Relaxed structures: Mg3CdO4

Films of Mg3CdO4 with (010) faces were cut to different thicknesses. Each has the bulk's composition, and bare surfaces. Indices refer to the conventional cell of the ordered crystal (C2/m). The in-plane lattice was held at the bulk's, and all atoms relaxed.

The (010) surface of Mg3CdO4 (C2/m), 4.6 Å film, relaxed in PBE (VASP):
24
Lattice="5.4203 0 0 -1.8191 10.1794 0 0 0 16.0971" pbc="T T F"
Cd -0.91 5.09 6.379
O 4.458 1.367 6.497
O -0.856 8.812 6.497
O 2.647 3.803 6.606
O 0.954 6.377 6.606
Mg 2.71 0 6.662
Mg 0.904 2.544 6.655
Mg 2.697 7.635 6.655
Cd 0 0 8.049
O 1.934 1.333 8.049
Mg 3.638 2.59 8.049
O 0.07 3.705 8.049
Mg 1.801 5.09 8.049
O 3.531 6.474 8.049
Mg -0.037 7.589 8.049
O 1.667 8.846 8.049
Mg 2.71 0 9.435
Mg 0.904 2.544 9.442
Mg 2.697 7.635 9.442
O 2.647 3.803 9.491
O 0.954 6.377 9.491
O 4.458 1.367 9.6
O -0.856 8.812 9.6
Cd -0.91 5.09 9.718

The (010) surface of Mg3CdO4 (C2/m), 6.2 Å film, relaxed in PBE (VASP):
32
Lattice="5.4203 0 0 -1.8191 10.1794 0 0 0 17.6456" pbc="T T F"
O 4.528 1.423 6.435
Cd -0.91 5.09 6.437
O -0.927 8.756 6.435
Mg 2.71 0 6.64
Mg 0.931 2.554 6.727
O 2.656 3.826 6.674
O 0.945 6.353 6.674
Mg 2.67 7.625 6.727
Cd 0 0 7.9
O 1.956 1.306 7.923
Mg 3.657 2.543 7.885
Mg -0.056 7.637 7.885
O 1.646 8.873 7.923
Mg 1.801 5.09 8.012
O 0.071 3.711 8.07
O 3.531 6.468 8.07
Mg 2.71 0 9.633
O 4.44 1.378 9.576
O -0.839 8.801 9.576
O 2.555 3.784 9.722
Cd -0.91 5.09 9.746
O 1.046 6.396 9.722
Mg 0.854 2.547 9.761
Mg 2.748 7.633 9.761
Mg 3.58 2.536 10.919
Mg 0.021 7.644 10.919
O 1.855 1.264 10.972
Mg 1.801 5.09 11.006
O 1.747 8.916 10.972
Cd 0 0 11.209
O -0.017 3.667 11.21
O 3.618 6.513 11.21

The (010) surface of Mg3CdO4 (C2/m), 7.7 Å film, relaxed in PBE (VASP):
40
Lattice="5.4203 0 0 -1.8191 10.1794 0 0 0 19.1942" pbc="T T F"
Cd -0.91 5.09 6.373
O 4.45 1.372 6.484
O -0.849 8.807 6.484
O 2.653 3.809 6.629
O 0.948 6.371 6.629
Mg 2.71 0 6.702
Mg 0.922 2.532 6.692
Mg 2.679 7.648 6.692
Cd 0 0 7.958
O 1.925 1.321 8.027
Mg 3.633 2.576 7.973
O 0.075 3.694 8.021
Mg 1.801 5.09 8.006
O 3.527 6.485 8.021
Mg -0.032 7.603 7.973
O 1.677 8.859 8.027
Mg 2.71 0 9.597
O 4.434 1.403 9.597
Mg 0.928 2.556 9.597
O 2.609 3.796 9.597
Cd -0.91 5.09 9.597
O 0.992 6.383 9.597
Mg 2.674 7.623 9.597
O -0.833 8.777 9.597
Cd 0 0 11.236
O 1.925 1.321 11.168
Mg 3.633 2.576 11.221
O 0.075 3.694 11.173
Mg 1.801 5.09 11.189
O 3.527 6.485 11.173
Mg -0.032 7.603 11.221
O 1.677 8.859 11.168
Mg 2.71 0 12.493
Mg 0.922 2.532 12.502
Mg 2.679 7.648 12.502
O 2.653 3.809 12.565
O 0.948 6.371 12.565
O 4.45 1.372 12.711
O -0.849 8.807 12.711
Cd -0.91 5.09 12.821
